Relaxed structures: Pd2Si

The amount of Al in Pd2Si was varied, by putting it in place of one Si atom (site 2 of 2) in cells of 27 and 18 atoms. In each cell the atoms and the lattice relaxed.

Al substituting for Si (site 2 of 2) in Pd2Si (P-62m), 11.1% Al, relaxed in PBEsol (VASP):
{"group": "R3m", "cell": {"a": 11.239, "c": 10.333}, "sites": [["Al", "3a", 0, 0, 0.1663], ["Pd", "9b", 0.0701, 0.535, 0.5], ["Pd", "9b", 0.0701, 0.5351, 0.8352], ["Pd", "9b", 0.0723, 0.5361, 0.1654], ["Pd", "9b", 0.1756, 0.0878, 0.6675], ["Pd", "9b", 0.1799, 0.0899, 0.3359], ["Pd", "9b", 0.1801, 0.0901, 0.9965], ["Si", "3a", 0, 0, 0.498], ["Si", "3a", 0, 0, 0.8357], ["Si", "18c", 0.0008, 0.3336, 0.333]]}

Al substituting for Si (site 2 of 2) in Pd2Si (P-62m), 16.7% Al, relaxed in PBEsol (VASP):
{"group": "P-62m", "cell": {"a": 6.496, "c": 6.892}, "sites": [["Al", "1a", 0, 0, 0], ["Pd", "3f", 0, 0.6032, 0], ["Pd", "3g", 0, 0.6088, 0.5], ["Pd", "6i", 0, 0.2688, 0.2549], ["Si", "1b", 0, 0, 0.5], ["Si", "4h", "1/3", "2/3", 0.249]]}
